Relaxed structures: GaN

In GaN, one N atom in 16 was replaced by C, O or Se. All runs used one cell of 32 atoms, in which the atoms and the lattice relaxed.

C substituting for N in GaN (F-43m), 1 in 16, relaxed in PBE (VASP):
{"group": "I-43m", "cell": {"a": 9.119}, "sites": [["C", "2a", 0, 0, 0], ["Ga", "8c", 0.1247, 0.1247, 0.1247], ["Ga", "24g", 0.1245, 0.1245, 0.6256], ["N", "6b", 0, 0, 0.5], ["N", "24g", 0.0002, 0.2513, 0.2513]]}

O substituting for N in GaN (F-43m), 1 in 16, relaxed in PBE (VASP):
{"group": "I-43m", "cell": {"a": 9.14}, "sites": [["Ga", "8c", 0.13, 0.13, 0.13], ["Ga", "24g", 0.1244, 0.1244, 0.6247], ["N", "6b", 0, 0, 0.5], ["N", "24g", 0.0004, 0.2498, 0.7502], ["O", "2a", 0, 0, 0]]}

Se substituting for N in GaN (F-43m), 1 in 16, relaxed in PBE (VASP):
{"group": "I-43m", "cell": {"a": 9.271}, "sites": [["Ga", "8c", 0.1489, 0.1489, 0.1489], ["Ga", "24g", 0.1222, 0.1222, 0.6254], ["N", "6b", 0, 0, 0.5], ["N", "24g", 0.0003, 0.2548, 0.2548], ["Se", "2a", 0, 0, 0]]}
